Relaxed structures: CaMgHg2Al2

In CaMgHg2Al2, a fraction x of the Ca atoms was replaced by Sr. Every composition used one cell of 12 atoms with 2 of these sites, and the atoms and the lattice relaxed.

CaMgHg2Al2 (C2/m), relaxed in r2SCAN (VASP):
{"group": "C2/m", "cell": {"a": 7.911, "b": 4.568, "c": 7.241, "beta": 90.02}, "sites": [["Al", "4i", 0.1668, 0.5, 0.2836], ["Ca", "2a", 0, 0, 0], ["Hg", "4i", 0.1665, 0.5, 0.7242], ["Mg", "2c", 0, 0, 0.5]]}

CaMgHg2Al2 (C2/m), relaxed in PBEsol (VASP):
{"group": "C2/m", "cell": {"a": 7.909, "b": 4.579, "c": 7.065, "beta": 90.03}, "sites": [["Al", "4i", 0.1668, 0.5, 0.2766], ["Ca", "2a", 0, 0, 0], ["Hg", "4i", 0.1667, 0.5, 0.7274], ["Mg", "2c", 0, 0, 0.5]]}

SrCaMg2Hg4Al4 (C2/m), relaxed in PBEsol (VASP):
{"group": "C2/m", "cell": {"a": 16.583, "b": 4.582, "c": 7.94, "beta": 118.37}, "sites": [["Al", "4i", 0.1411, 0, 0.4745], ["Al", "4i", 0.1452, 0.5, 0.9761], ["Ca", "2d", 0, 0.5, 0.5], ["Hg", "4i", 0.1405, 0, 0.8049], ["Hg", "4i", 0.1426, 0.5, 0.309], ["Mg", "4i", 0.2491, 0.5, 0.747], ["Sr", "2a", 0, 0, 0]]}

SrMgHg2Al2 (C2/m), relaxed in r2SCAN (VASP):
{"group": "C2/m", "cell": {"a": 7.974, "b": 4.592, "c": 7.637, "beta": 90.44}, "sites": [["Al", "4i", 0.1693, 0.5, 0.2977], ["Hg", "4i", 0.1637, 0.5, 0.708], ["Mg", "2c", 0, 0, 0.5], ["Sr", "2a", 0, 0, 0]]}

SrMgHg2Al2 (C2/m), relaxed in PBEsol (VASP):
{"group": "C2/m", "cell": {"a": 7.96, "b": 4.594, "c": 7.488, "beta": 90.27}, "sites": [["Al", "4i", 0.1682, 0.5, 0.2934], ["Hg", "4i", 0.165, 0.5, 0.7091], ["Mg", "2c", 0, 0, 0.5], ["Sr", "2a", 0, 0, 0]]}
